Relaxed structures: BaSb2

Biaxial strain was applied to BaSb2 in the (001) plane. Positive strain is tensile. The atoms and the rest of the lattice relaxed, so that the only stress is the imposed one.

BaSb2 (P21/m), unstable to distortion according to a learned potential, relaxed in LDA (SIESTA):
{"group": "P2_1/m", "cell": {"a": 5.112, "b": 4.379, "c": 9.094, "beta": 102.1}, "sites": [["Ba", "2e", 0.4198, 0.75, 0.2899], ["Sb", "2e", 0.0438, 0.75, 0.6115], ["Sb", "2e", 0.1761, 0.25, 0.977]]}

BaSb2 (P21/m), -1.5% biaxial strain in the (001) plane, relaxed in r2SCAN (our DFT code):
{"group": "P2_1/m", "cell": {"a": 5.139, "b": 4.345, "c": 9.781, "beta": 100.17}, "sites": [["Ba", "2e", 0.4032, 0.75, 0.2802], ["Sb", "2e", 0.0549, 0.75, 0.5991], ["Sb", "2e", 0.1753, 0.25, 0.98]]}

BaSb2 (P21/m), -1.5% biaxial strain in the (001) plane, relaxed in PBEsol (VASP):
{"group": "P2_1/m", "cell": {"a": 5.099, "b": 4.317, "c": 9.272, "beta": 101.65}, "sites": [["Ba", "2e", 0.4172, 0.75, 0.2885], ["Sb", "2e", 0.0445, 0.75, 0.6084], ["Sb", "2e", 0.1769, 0.25, 0.9774]]}

BaSb2 (P21/m), -1.5% biaxial strain in the (001) plane, relaxed in LDA (SIESTA):
{"group": "P2_1/m", "cell": {"a": 5.034, "b": 4.312, "c": 9.275, "beta": 101.88}, "sites": [["Ba", "2e", 0.4158, 0.75, 0.2879], ["Sb", "2e", 0.0453, 0.75, 0.6094], ["Sb", "2e", 0.1833, 0.25, 0.9792]]}

BaSb2 (P21/m), +1.5% biaxial strain in the (001) plane, relaxed in r2SCAN (our DFT code):
{"group": "P2_1/m", "cell": {"a": 5.296, "b": 4.477, "c": 9.461, "beta": 101.4}, "sites": [["Ba", "2e", 0.4177, 0.75, 0.2848], ["Sb", "2e", 0.0422, 0.75, 0.6027], ["Sb", "2e", 0.163, 0.25, 0.9768]]}

BaSb2 (P21/m), +1.5% biaxial strain in the (001) plane, relaxed in PBEsol (VASP):
{"group": "P2_1/m", "cell": {"a": 5.255, "b": 4.449, "c": 8.925, "beta": 101.95}, "sites": [["Ba", "2e", 0.4247, 0.75, 0.2908], ["Sb", "2e", 0.0408, 0.75, 0.6121], ["Sb", "2e", 0.1623, 0.25, 0.9724]]}

BaSb2 (P21/m), +1.5% biaxial strain in the (001) plane, relaxed in LDA (SIESTA):
{"group": "P2_1/m", "cell": {"a": 5.188, "b": 4.444, "c": 8.935, "beta": 102.29}, "sites": [["Ba", "2e", 0.4237, 0.75, 0.291], ["Sb", "2e", 0.042, 0.75, 0.6133], ["Sb", "2e", 0.1689, 0.25, 0.9745]]}

BaSb2 (P21/m), +3% biaxial strain in the (001) plane, relaxed in r2SCAN (our DFT code):
{"group": "P2_1/m", "cell": {"a": 5.375, "b": 4.543, "c": 9.313, "beta": 101.7}, "sites": [["Ba", "2e", 0.4218, 0.75, 0.2859], ["Sb", "2e", 0.0397, 0.75, 0.604], ["Sb", "2e", 0.1566, 0.25, 0.9747]]}

BaSb2 (P21/m), +3% biaxial strain in the (001) plane, relaxed in PBEsol (VASP):
{"group": "P2_1/m", "cell": {"a": 5.333, "b": 4.515, "c": 8.781, "beta": 102.1}, "sites": [["Ba", "2e", 0.4282, 0.75, 0.2909], ["Sb", "2e", 0.0387, 0.75, 0.6134], ["Sb", "2e", 0.1554, 0.25, 0.97]]}

BaSb2 (P21/m), +3% biaxial strain in the (001) plane, relaxed in LDA (SIESTA):
{"group": "P2_1/m", "cell": {"a": 5.265, "b": 4.509, "c": 8.793, "beta": 102.46}, "sites": [["Ba", "2e", 0.4272, 0.75, 0.2914], ["Sb", "2e", 0.0402, 0.75, 0.6146], ["Sb", "2e", 0.162, 0.25, 0.9723]]}

BaSb2 (P21/m), +3% biaxial strain in the (001) plane, other dimensions held, relaxed in r2SCAN (our DFT code):
{"group": "P2_1/m", "cell": {"a": 5.375, "b": 4.543, "c": 9.625, "beta": 101.28}, "sites": [["Ba", "2e", 0.4145, 0.75, 0.283], ["Sb", "2e", 0.0434, 0.75, 0.6001], ["Sb", "2e", 0.1594, 0.25, 0.977]]}

BaSb2 (P21/m), +3% biaxial strain in the (001) plane, other dimensions held, relaxed in PBEsol (VASP):
{"group": "P2_1/m", "cell": {"a": 5.333, "b": 4.515, "c": 9.102, "beta": 102.15}, "sites": [["Ba", "2e", 0.4249, 0.75, 0.2889], ["Sb", "2e", 0.0389, 0.75, 0.6091], ["Sb", "2e", 0.1579, 0.25, 0.9723]]}

BaSb2 (P21/m), +3% biaxial strain in the (001) plane, other dimensions held, relaxed in LDA (SIESTA):
{"group": "P2_1/m", "cell": {"a": 5.265, "b": 4.509, "c": 9.11, "beta": 102.44}, "sites": [["Ba", "2e", 0.4244, 0.75, 0.2887], ["Sb", "2e", 0.0397, 0.75, 0.6105], ["Sb", "2e", 0.1639, 0.25, 0.9741]]}
